Relaxed structures: TaRh

Superlattices of TaRh and TaNi were built with (100) interfaces. Each has n planes of Rh and then n of Ni, and n was varied. Each stands free: its atoms and lattice relaxed, so the two kinds of layer share one in-plane lattice. The two pure crystals are given unstrained, in the same structure.

TaRh (Pmma), unstable to distortion according to a learned potential, relaxed in vdW-DF3-opt2 (Quantum ESPRESSO):
{"group": "Pmma", "cell": {"a": 4.586, "b": 2.82, "c": 4.851}, "sites": [["Rh", "2f", 0.25, 0.5, 0.3084], ["Ta", "2e", 0.25, 0, 0.7993]]}

TaRh (Pmma), unstable to distortion according to a learned potential, relaxed in r2SCAN+rVV10 (our DFT code):
{"group": "Pmma", "cell": {"a": 4.586, "b": 2.81, "c": 4.835}, "sites": [["Rh", "2f", 0.25, 0.5, 0.308], ["Ta", "2e", 0.25, 0, 0.7962]]}

TaRh (Pmma), unstable to distortion according to a learned potential, relaxed in HSE06 (our DFT code):
{"group": "Pmma", "cell": {"a": 4.591, "b": 2.799, "c": 4.862}, "sites": [["Rh", "2f", 0.25, 0.5, 0.3092], ["Ta", "2e", 0.25, 0, 0.7943]]}

TaRh (Pmma), unstable to distortion according to a learned potential, relaxed in AM05 (SIESTA):
{"group": "Pmma", "cell": {"a": 4.559, "b": 2.812, "c": 4.822}, "sites": [["Rh", "2f", 0.25, 0.5, 0.3087], ["Ta", "2e", 0.25, 0, 0.799]]}

Ta2NiRh (Pmm2), 1 + 1 superlattice, unstable to distortion according to a learned potential, relaxed in PBEsol (our DFT code):
{"group": "Pmm2", "cell": {"a": 2.781, "b": 4.479, "c": 4.743}, "sites": [["Ni", "1c", 0.5, 0, 0.3148], ["Rh", "1d", 0.5, 0.5, 0.6827], ["Ta", "1a", 0, 0, 0.8006], ["Ta", "1b", 0, 0.5, 0.2019]]}

Ta2NiRh (Pmm2), 1 + 1 superlattice, unstable to distortion according to a learned potential, relaxed in vdW-DF3-opt2 (Quantum ESPRESSO):
{"group": "Pmm2", "cell": {"a": 2.794, "b": 4.493, "c": 4.766}, "sites": [["Ni", "1c", 0.5, 0, 0.314], ["Rh", "1d", 0.5, 0.5, 0.6827], ["Ta", "1a", 0, 0, 0.8015], ["Ta", "1b", 0, 0.5, 0.2018]]}

Ta2NiRh (Pmm2), 1 + 1 superlattice, unstable to distortion according to a learned potential, relaxed in r2SCAN+rVV10 (our DFT code):
{"group": "Pmm2", "cell": {"a": 2.777, "b": 4.515, "c": 4.741}, "sites": [["Ni", "1c", 0.5, 0, 0.3144], ["Rh", "1d", 0.5, 0.5, 0.6847], ["Ta", "1a", 0, 0, 0.7973], ["Ta", "1b", 0, 0.5, 0.2037]]}

Ta2NiRh (Pmm2), 1 + 1 superlattice, unstable to distortion according to a learned potential, relaxed in HSE06 (our DFT code):
{"group": "Pmm2", "cell": {"a": 2.766, "b": 4.536, "c": 4.768}, "sites": [["Ni", "1c", 0.5, 0, 0.3167], ["Rh", "1d", 0.5, 0.5, 0.6852], ["Ta", "1a", 0, 0, 0.7927], ["Ta", "1b", 0, 0.5, 0.2054]]}

Ta2NiRh (Pmm2), 1 + 1 superlattice, unstable to distortion according to a learned potential, relaxed in AM05 (SIESTA):
{"group": "Pmm2", "cell": {"a": 2.782, "b": 4.472, "c": 4.736}, "sites": [["Ni", "1c", 0.5, 0, 0.3147], ["Rh", "1d", 0.5, 0.5, 0.6831], ["Ta", "1a", 0, 0, 0.8004], ["Ta", "1b", 0, 0.5, 0.2018]]}

Ta2NiRh (P2/m), 2 + 2 superlattice, unstable to distortion according to a learned potential, relaxed in PBEsol (our DFT code):
{"group": "P2/m", "cell": {"a": 4.74, "b": 2.789, "c": 8.916, "beta": 90.2}, "sites": [["Ni", "2n", 0.3149, 0.5, 0.6257], ["Rh", "2n", 0.3155, 0.5, 0.1296], ["Ta", "2m", 0.1952, 0, 0.8708], ["Ta", "2m", 0.2127, 0, 0.3841]]}

Ta2NiRh (P2/m), 2 + 2 superlattice, unstable to distortion according to a learned potential, relaxed in r2SCAN+rVV10 (our DFT code):
{"group": "P2/m", "cell": {"a": 4.744, "b": 2.785, "c": 8.972, "beta": 90.05}, "sites": [["Ni", "2n", 0.3147, 0.5, 0.6249], ["Rh", "2n", 0.3146, 0.5, 0.1297], ["Ta", "2m", 0.1967, 0, 0.8705], ["Ta", "2m", 0.2153, 0, 0.3839]]}

Ta2NiRh (P2/m), 2 + 2 superlattice, unstable to distortion according to a learned potential, relaxed in HSE06 (our DFT code):
{"group": "P2/m", "cell": {"a": 4.782, "b": 2.773, "c": 8.999, "beta": 90.18}, "sites": [["Ni", "2n", 0.3181, 0.5, 0.3757], ["Rh", "2n", 0.3151, 0.5, 0.8701], ["Ta", "2m", 0.1976, 0, 0.1284], ["Ta", "2m", 0.219, 0, 0.6166]]}

Ta2NiRh (Pmm2), 3 + 3 superlattice, unstable to distortion according to a learned potential, relaxed in r2SCAN (our DFT code):
{"group": "Pmm2", "cell": {"a": 2.79, "b": 13.508, "c": 4.76}, "sites": [["Ni", "1c", 0.5, 0, 0.6779], ["Ni", "2h", 0.5, 0.1616, 0.3176], ["Rh", "1d", 0.5, 0.5, 0.311], ["Rh", "2h", 0.5, 0.3273, 0.6883], ["Ta", "1a", 0, 0, 0.2132], ["Ta", "1b", 0, 0.5, 0.8015], ["Ta", "2g", 0, 0.159, 0.7906], ["Ta", "2g", 0, 0.3273, 0.2016]]}

Ta2NiRh (Pmm2), 3 + 3 superlattice, unstable to distortion according to a learned potential, relaxed in PBEsol (our DFT code):
{"group": "Pmm2", "cell": {"a": 2.789, "b": 13.364, "c": 4.742}, "sites": [["Ni", "1c", 0.5, 0, 0.6767], ["Ni", "2h", 0.5, 0.1619, 0.3196], ["Rh", "1d", 0.5, 0.5, 0.3098], ["Rh", "2h", 0.5, 0.3277, 0.6864], ["Ta", "1a", 0, 0, 0.2107], ["Ta", "1b", 0, 0.5, 0.8019], ["Ta", "2g", 0, 0.1591, 0.795], ["Ta", "2g", 0, 0.3271, 0.1994]]}

Ta2NiRh (Pmm2), 3 + 3 superlattice, unstable to distortion according to a learned potential, relaxed in r2SCAN+rVV10 (our DFT code):
{"group": "Pmm2", "cell": {"a": 2.782, "b": 13.47, "c": 4.744}, "sites": [["Ni", "1c", 0.5, 0, 0.678], ["Ni", "2h", 0.5, 0.1617, 0.3178], ["Rh", "1d", 0.5, 0.5, 0.3111], ["Rh", "2h", 0.5, 0.3274, 0.6881], ["Ta", "1a", 0, 0, 0.2126], ["Ta", "1b", 0, 0.5, 0.8018], ["Ta", "2g", 0, 0.1589, 0.7913], ["Ta", "2g", 0, 0.3271, 0.2011]]}

Ta2NiRh (Pmm2), 3 + 3 superlattice, unstable to distortion according to a learned potential, relaxed in HSE06 (our DFT code):
{"group": "Pmm2", "cell": {"a": 2.772, "b": 13.518, "c": 4.776}, "sites": [["Ni", "1c", 0.5, 0, 0.6763], ["Ni", "2h", 0.5, 0.1619, 0.3189], ["Rh", "1d", 0.5, 0.5, 0.3141], ["Rh", "2h", 0.5, 0.3272, 0.689], ["Ta", "1a", 0, 0, 0.2159], ["Ta", "1b", 0, 0.5, 0.8014], ["Ta", "2g", 0, 0.1593, 0.7859], ["Ta", "2g", 0, 0.3281, 0.2024]]}

Ta2NiRh (P2/m), 4 + 4 superlattice, unstable to distortion according to a learned potential, relaxed in r2SCAN (our DFT code):
{"group": "P2/m", "cell": {"a": 4.76, "b": 2.792, "c": 17.993, "beta": 90.04}, "sites": [["Ni", "2n", 0.3126, 0.5, 0.1818], ["Ni", "2n", 0.3246, 0.5, 0.9414], ["Rh", "2n", 0.3053, 0.5, 0.4352], ["Rh", "2n", 0.3173, 0.5, 0.6947], ["Ta", "2m", 0.1956, 0, 0.3058], ["Ta", "2m", 0.2051, 0, 0.5648], ["Ta", "2m", 0.2075, 0, 0.0611], ["Ta", "2m", 0.2157, 0, 0.8212]]}

Ta2NiRh (P2/m), 4 + 4 superlattice, unstable to distortion according to a learned potential, relaxed in PBEsol (our DFT code):
{"group": "P2/m", "cell": {"a": 4.743, "b": 2.788, "c": 17.814, "beta": 90.14}, "sites": [["Ni", "2n", 0.3153, 0.5, 0.1821], ["Ni", "2n", 0.3264, 0.5, 0.9413], ["Rh", "2n", 0.306, 0.5, 0.4349], ["Rh", "2n", 0.3181, 0.5, 0.6942], ["Ta", "2m", 0.1942, 0, 0.3056], ["Ta", "2m", 0.2029, 0, 0.5645], ["Ta", "2m", 0.2044, 0, 0.0613], ["Ta", "2m", 0.2107, 0, 0.8209]]}

Ta2NiRh (P2/m), 4 + 4 superlattice, unstable to distortion according to a learned potential, relaxed in r2SCAN+rVV10 (our DFT code):
{"group": "P2/m", "cell": {"a": 4.744, "b": 2.784, "c": 17.941, "beta": 90.06}, "sites": [["Ni", "2n", 0.3129, 0.5, 0.1819], ["Ni", "2n", 0.3246, 0.5, 0.9414], ["Rh", "2n", 0.3056, 0.5, 0.4351], ["Rh", "2n", 0.3173, 0.5, 0.6946], ["Ta", "2m", 0.1953, 0, 0.3056], ["Ta", "2m", 0.2045, 0, 0.5647], ["Ta", "2m", 0.2071, 0, 0.0611], ["Ta", "2m", 0.215, 0, 0.8212]]}

Ta2NiRh (P2/m), 4 + 4 superlattice, unstable to distortion according to a learned potential, relaxed in HSE06 (our DFT code):
{"group": "P2/m", "cell": {"a": 4.778, "b": 2.77, "c": 18.022, "beta": 90.12}, "sites": [["Ni", "2n", 0.3145, 0.5, 0.3178], ["Ni", "2n", 0.3252, 0.5, 0.5588], ["Rh", "2n", 0.3087, 0.5, 0.0647], ["Rh", "2n", 0.3165, 0.5, 0.8053], ["Ta", "2m", 0.1957, 0, 0.1935], ["Ta", "2m", 0.2038, 0, 0.9354], ["Ta", "2m", 0.2103, 0, 0.4388], ["Ta", "2m", 0.2206, 0, 0.6792]]}

TaNi (Pmma), unstable to distortion according to a learned potential, relaxed in PBEsol (our DFT code):
{"group": "Pmma", "cell": {"a": 4.365, "b": 2.73, "c": 4.653}, "sites": [["Ni", "2f", 0.25, 0.5, 0.3237], ["Ta", "2e", 0.25, 0, 0.7985]]}

TaNi (Pmma), unstable to distortion according to a learned potential, relaxed in vdW-DF3-opt2 (Quantum ESPRESSO):
{"group": "Pmma", "cell": {"a": 4.372, "b": 2.749, "c": 4.669}, "sites": [["Ni", "2f", 0.25, 0.5, 0.3235], ["Ta", "2e", 0.25, 0, 0.7986]]}

TaNi (Pmma), unstable to distortion according to a learned potential, relaxed in r2SCAN+rVV10 (our DFT code):
{"group": "Pmma", "cell": {"a": 4.396, "b": 2.717, "c": 4.662}, "sites": [["Ni", "2f", 0.25, 0.5, 0.3223], ["Ta", "2e", 0.25, 0, 0.7966]]}

TaNi (Pmma), unstable to distortion according to a learned potential, relaxed in HSE06 (our DFT code):
{"group": "Pmma", "cell": {"a": 4.404, "b": 2.706, "c": 4.713}, "sites": [["Ni", "2f", 0.25, 0.5, 0.3229], ["Ta", "2e", 0.25, 0, 0.793]]}

TaNi (Pmma), unstable to distortion according to a learned potential, relaxed in AM05 (SIESTA):
{"group": "Pmma", "cell": {"a": 4.349, "b": 2.73, "c": 4.653}, "sites": [["Ni", "2f", 0.25, 0.5, 0.3243], ["Ta", "2e", 0.25, 0, 0.7987]]}
